Relaxed structures: PdCu2

In PdCu2, every Pd atom was replaced by Zn or Rh. Each began in the structure of PdCu2, and the atoms and the lattice relaxed within its symmetry.

PdCu2 (Fd-3m), relaxed in r2SCAN (our DFT code):
{"group": "Fd-3m", "origin": 2, "cell": {"a": 6.72}, "sites": [["Cu", "16d", 0, 0, 0.5], ["Pd", "8a", 0.125, 0.125, 0.125]]}

PdCu2 (Fd-3m), relaxed in PBEsol (our DFT code):
{"group": "Fd-3m", "origin": 2, "cell": {"a": 6.684}, "sites": [["Cu", "16d", 0, 0, 0.5], ["Pd", "8a", 0.125, 0.125, 0.125]]}

PdCu2 (Fd-3m), relaxed in optPBE-vdW (VASP):
{"group": "Fd-3m", "origin": 2, "cell": {"a": 6.838}, "sites": [["Cu", "16d", 0, 0, 0.5], ["Pd", "8a", 0.125, 0.125, 0.125]]}

PdCu2 (Fd-3m), relaxed in HSE06 (our DFT code):
{"group": "Fd-3m", "origin": 2, "cell": {"a": 6.78}, "sites": [["Cu", "16d", 0, 0, 0.5], ["Pd", "8a", 0.125, 0.125, 0.125]]}

PdCu2 (Fd-3m), relaxed in HSE12s (our DFT code):
{"group": "Fd-3m", "origin": 2, "cell": {"a": 6.792}, "sites": [["Cu", "16d", 0, 0, 0.5], ["Pd", "8a", 0.125, 0.125, 0.125]]}

ZnCu2 (Fd-3m), unstable to distortion according to a learned potential, relaxed in r2SCAN (our DFT code):
{"group": "Fd-3m", "origin": 2, "cell": {"a": 6.753}, "sites": [["Cu", "16d", 0, 0, 0.5], ["Zn", "8a", 0.125, 0.125, 0.125]]}

ZnCu2 (Fd-3m), unstable to distortion according to a learned potential, relaxed in PBEsol (our DFT code):
{"group": "Fd-3m", "origin": 2, "cell": {"a": 6.729}, "sites": [["Cu", "16d", 0, 0, 0.5], ["Zn", "8a", 0.125, 0.125, 0.125]]}

ZnCu2 (Fd-3m), unstable to distortion according to a learned potential, relaxed in optPBE-vdW (VASP):
{"group": "Fd-3m", "origin": 2, "cell": {"a": 6.906}, "sites": [["Cu", "16d", 0, 0, 0.5], ["Zn", "8a", 0.125, 0.125, 0.125]]}

ZnCu2 (Fd-3m), unstable to distortion according to a learned potential, relaxed in HSE06 (our DFT code):
{"group": "Fd-3m", "origin": 2, "cell": {"a": 6.866}, "sites": [["Cu", "16d", 0, 0, 0.5], ["Zn", "8a", 0.125, 0.125, 0.125]]}

ZnCu2 (Fd-3m), unstable to distortion according to a learned potential, relaxed in HSE12s (our DFT code):
{"group": "Fd-3m", "origin": 2, "cell": {"a": 6.893}, "sites": [["Cu", "16d", 0, 0, 0.5], ["Zn", "8a", 0.125, 0.125, 0.125]]}

RhCu2 (Fd-3m), spin-polarized, relaxed in r2SCAN (our DFT code):
{"group": "Fd-3m", "origin": 2, "cell": {"a": 6.654}, "sites": [["Cu", "16d", 0, 0, 0.5], ["Rh", "8a", 0.125, 0.125, 0.125]]}

RhCu2 (Fd-3m), spin-polarized, relaxed in PBEsol (our DFT code):
{"group": "Fd-3m", "origin": 2, "cell": {"a": 6.624}, "sites": [["Cu", "16d", 0, 0, 0.5], ["Rh", "8a", 0.125, 0.125, 0.125]]}

RhCu2 (Fd-3m), spin-polarized, relaxed in optPBE-vdW (VASP):
{"group": "Fd-3m", "origin": 2, "cell": {"a": 6.763}, "sites": [["Cu", "16d", 0, 0, 0.5], ["Rh", "8a", 0.125, 0.125, 0.125]]}

RhCu2 (Fd-3m), spin-polarized, relaxed in HSE06 (our DFT code):
{"group": "Fd-3m", "origin": 2, "cell": {"a": 6.705}, "sites": [["Cu", "16d", 0, 0, 0.5], ["Rh", "8a", 0.125, 0.125, 0.125]]}

RhCu2 (Fd-3m), spin-polarized, relaxed in HSE12s (our DFT code):
{"group": "Fd-3m", "origin": 2, "cell": {"a": 6.719}, "sites": [["Cu", "16d", 0, 0, 0.5], ["Rh", "8a", 0.125, 0.125, 0.125]]}
